Relaxed structures: Ta4NbN5

In Ta4NbN5, every Nb atom was replaced by Ti, V, Ru or W. Each began in the structure of Ta4NbN5, and the atoms and the lattice relaxed within its symmetry.

Ta4TiN5 (P-6m2), relaxed in PBEsol (VASP):
{"group": "P-6m2", "cell": {"a": 2.919, "c": 14.159}, "sites": [["N", "1f", "2/3", "1/3", 0.5], ["N", "2i", "2/3", "1/3", 0.0971], ["N", "2i", "2/3", "1/3", 0.2975], ["Ta", "2g", 0, 0, 0.1952], ["Ta", "2g", 0, 0, 0.3984], ["Ti", "1a", 0, 0, 0]]}

Ta4RuN5 (P-6m2), unstable to distortion according to a learned potential, relaxed in PBEsol (VASP):
{"group": "P-6m2", "cell": {"a": 2.929, "c": 14.272}, "sites": [["N", "1f", "2/3", "1/3", 0.5], ["N", "2i", "2/3", "1/3", 0.1095], ["N", "2i", "2/3", "1/3", 0.3002], ["Ru", "1a", 0, 0, 0], ["Ta", "2g", 0, 0, 0.1964], ["Ta", "2g", 0, 0, 0.3992]]}

Ta4WN5 (P-6m2), relaxed in PBEsol (VASP):
{"group": "P-6m2", "cell": {"a": 2.918, "c": 14.299}, "sites": [["N", "1f", "2/3", "1/3", 0.5], ["N", "2i", "2/3", "1/3", 0.0975], ["N", "2i", "2/3", "1/3", 0.2986], ["Ta", "2g", 0, 0, 0.1984], ["Ta", "2g", 0, 0, 0.3995], ["W", "1a", 0, 0, 0]]}
